Relaxed structures: In3Ga3Al2As8

In In3Ga3Al2As8, one Al atom in 6 (site 1 of 2) was replaced by Be, Si or Er. All runs used one cell of 48 atoms, in which the atoms and the lattice relaxed.

In3Ga3Al2As8 (Cm), relaxed in PBEsol:
{"group": "Cm", "cell": {"a": 7.128, "b": 4.115, "c": 27.1, "beta": 95.03}, "sites": [["Al", "2a", 0.1232, 0.5, 0.8697], ["Al", "2a", 0.25, 0, 0.75], ["As", "2a", 0.0315, 0, 0.0946], ["As", "2a", 0.0338, 0.5, 0.6015], ["As", "2a", 0.1534, 0.5, 0.9602], ["As", "2a", 0.1557, 0, 0.4671], ["As", "2a", 0.2804, 0, 0.8413], ["As", "2a", 0.2827, 0.5, 0.3481], ["As", "2a", 0.4045, 0, 0.2136], ["As", "2a", 0.4072, 0.5, 0.7215], ["Ga", "2a", 0.1255, 0, 0.3766], ["Ga", "2a", 0.3743, 0, 0.1231], ["Ga", "2a", 0.3768, 0.5, 0.6303], ["In", "2a", 0.0014, 0.5, 0.5042], ["In", "2a", 0.2502, 0.5, 0.2507], ["In", "2a", 0.4991, 0.5, 0.9973]]}

Be substituting for Al (site 1 of 2) in In3Ga3Al2As8 (Cm), 1 in 6, relaxed in PBEsol:
48
Lattice="0 7.0975 -0.0001 -6.1493 3.5488 -0.0001 0 -2.3664 26.8572" pbc="T T T"
As 0 -0.002 2.51
As -2.052 3.55 2.51
As -4.098 7.099 2.51
Ga -4.099 2.366 3.285
Ga 0 2.366 3.279
Ga -2.05 5.915 3.285
As -4.099 2.365 5.729
As 0 2.366 5.725
As -2.05 5.914 5.729
In -2.048 1.183 6.74
In -4.101 4.732 6.74
In 0 4.732 6.74
As -2.049 1.182 9.368
As -4.101 4.731 9.368
As 0 4.732 9.368
Ga -2.05 3.549 10.144
Ga -4.099 7.098 10.144
Ga 0 0 10.152
As 0 -0.001 12.59
As -2.05 3.548 12.58
As -4.099 7.096 12.58
In -4.096 2.364 13.62
In 0 2.37 13.62
In -2.053 5.912 13.62
As -4.093 2.361 16.228
As 0 2.372 16.228
As -2.056 5.909 16.228
Ga -2.04 1.177 17.034
Ga -4.109 4.726 17.034
Ga 0 4.742 17.034
As -1.936 1.116 19.468
As -4.214 4.665 19.468
As 0 4.862 19.468
Be 0 0 20.101
Al -2.05 3.548 20.077
Al -4.099 7.097 20.077
As 0 0 22.396
As -2.05 3.548 22.56
As -4.099 7.097 22.56
Al 0 2.325 23.249
Al -4.135 2.386 23.249
Al -2.014 5.935 23.249
As -4.105 2.368 25.718
As 0 2.359 25.718
As -2.044 5.917 25.717
In -2.053 1.185 26.733
In -4.096 4.734 26.733
In 0 4.729 26.733

Si substituting for Al (site 1 of 2) in In3Ga3Al2As8 (Cm), 1 in 6, relaxed in PBEsol:
48
Lattice="0 7.1384 -0.0038 -6.1944 3.5692 -0.0019 0 -2.3937 26.8604" pbc="T T T"
As 0 -0.006 2.541
As -2.068 3.569 2.538
As -4.126 7.138 2.536
Ga -4.129 2.38 3.296
Ga 0 2.38 3.284
Ga -2.065 5.949 3.294
As -4.129 2.375 5.738
As 0 2.377 5.73
As -2.066 5.944 5.737
In -2.062 1.188 6.729
In -4.133 4.758 6.727
In 0 4.757 6.727
As -2.063 1.183 9.362
As -4.131 4.752 9.36
As 0 4.754 9.36
Ga 0 -0.003 10.112
Ga -2.065 3.566 10.098
Ga -4.129 7.135 10.096
As 0 -0.009 12.572
As -2.065 3.561 12.552
As -4.13 7.13 12.551
In -4.124 2.371 13.539
In 0 2.38 13.539
In -2.071 5.94 13.537
As -4.115 2.361 16.184
As 0 2.387 16.184
As -2.079 5.93 16.182
Ga -2.042 1.17 16.914
Ga -4.153 4.739 16.913
Ga 0 4.78 16.912
As -2.017 1.148 19.405
As -4.178 4.717 19.403
As 0 4.798 19.403
Si 0 -0.014 20.145
Al -2.065 3.556 20.172
Al -4.129 7.126 20.17
As 0 -0.013 22.536
As -2.065 3.558 22.607
As -4.129 7.127 22.605
Al -4.118 2.363 23.343
Al 0 2.383 23.341
Al -2.077 5.932 23.341
As 0 2.346 25.771
As -4.145 2.373 25.773
As -2.049 5.942 25.771
In -2.076 1.184 26.778
In 0 4.732 26.777
In -4.118 4.753 26.777

Er substituting for Al (site 1 of 2) in In3Ga3Al2As8 (Cm), 1 in 6, spin-polarized, relaxed in PBEsol:
48
Lattice="0 7.1756 -0.0003 -6.2143 3.5878 -0.0001 0 -2.3929 27.0456" pbc="T T T"
As 0 0.005 2.588
As -2.067 3.585 2.59
As -4.147 7.173 2.59
Ga -4.143 2.392 3.341
Ga -2.071 5.98 3.341
Ga 0 2.391 3.356
As -4.145 2.393 5.79
As 0 2.389 5.801
As -2.069 5.98 5.79
In -2.077 1.196 6.78
In -4.138 4.784 6.78
In 0 4.782 6.78
As -2.076 1.197 9.411
As -4.139 4.785 9.411
As 0 4.78 9.411
Ga 0 0 10.153
Ga -2.071 3.587 10.182
Ga -4.143 7.175 10.182
As 0 -0.001 12.587
As -2.071 3.587 12.626
As -4.143 7.175 12.626
In -4.156 2.399 13.602
In 0 2.375 13.602
In -2.058 5.987 13.602
As -4.174 2.41 16.227
As 0 2.355 16.227
As -2.04 5.997 16.227
Ga -2.121 1.224 17.01
Ga 0 4.726 17.01
Ga -4.093 4.812 17.01
As -2.299 1.327 19.447
As 0 4.52 19.447
As -3.915 4.915 19.447
Er 0 -0.001 20.155
Al -2.071 3.587 20.288
Al -4.143 7.175 20.287
As -2.071 3.587 22.776
As -4.143 7.175 22.776
As 0 -0.001 22.922
Al -4.138 2.389 23.567
Al 0 2.396 23.567
Al -2.076 5.977 23.567
As -4.125 2.381 26.02
As 0 2.411 26.02
As -2.089 5.969 26.02
In 0 -2.377 26.999
In -2.058 1.187 27
In -4.156 4.775 27
